Relaxed structures: LiMnAs

Films of LiMnAs with (100) faces were cut to different thicknesses. Each has the bulk's composition, and bare surfaces. The in-plane lattice was held at the bulk's, and all atoms relaxed.

The (100) surface of LiMnAs (P4/nmm), 3.8 Å film, spin-polarized, not the ground state, relaxed in PBEsol (VASP):
6
Lattice="3.8202 0 0 0 6.1447 0 0 0 14.9101" pbc="T T F"
Li 1.91 2.994 6.301
As 0 4.644 6.476
Mn 1.91 5.951 6.65
Mn 0 0.193 8.26
As 1.91 1.5 8.435
Li 0 3.15 8.609

The (100) surface of LiMnAs (P4/nmm), 5.7 Å film, spin-polarized, not the ground state, relaxed in PBEsol (VASP):
9
Lattice="3.8202 0 0 0 6.1447 0 0 0 16.8203" pbc="T T F"
Li 1.91 3.071 6.249
As 0 4.76 6.367
Mn 1.91 5.948 6.844
As 1.91 1.571 8.41
Li 0 3.271 8.41
Mn 0 6.139 8.41
Mn 1.91 5.948 9.976
As 0 4.76 10.453
Li 1.91 3.071 10.571

The (100) surface of LiMnAs (P4/nmm), 7.6 Å film, spin-polarized, not the ground state, relaxed in PBEsol (VASP):
12
Lattice="3.8202 0 0 0 6.1447 0 0 0 18.7304" pbc="T T F"
Li 1.91 3.007 6.238
As 0 4.664 6.405
Mn 1.91 5.907 6.749
As 1.91 1.432 8.407
Li 0 3.115 8.365
Mn 0 6.09 8.425
Mn 1.91 0.054 10.306
As 0 4.713 10.323
Li 1.91 3.03 10.365
Mn 0 0.237 11.982
As 1.91 1.48 12.326
Li 0 3.138 12.493

The (100) surface of LiMnAs (P4/nmm), 9.6 Å film, spin-polarized, not the ground state, relaxed in PBEsol (VASP):
15
Lattice="3.8202 0 0 0 6.1447 0 0 0 20.6406" pbc="T T F"
Li 1.91 3.054 6.25
As 0 4.727 6.395
Mn 1.91 5.948 6.775
Li 0 3.163 8.349
Mn 0 0.013 8.428
As 1.91 1.477 8.441
Mn 1.91 0.03 10.32
Li 1.91 3.124 10.32
As 0 4.764 10.32
Mn 0 0.013 12.213
As 1.91 1.477 12.199
Li 0 3.163 12.292
Mn 1.91 5.948 13.865
As 0 4.727 14.246
Li 1.91 3.054 14.391
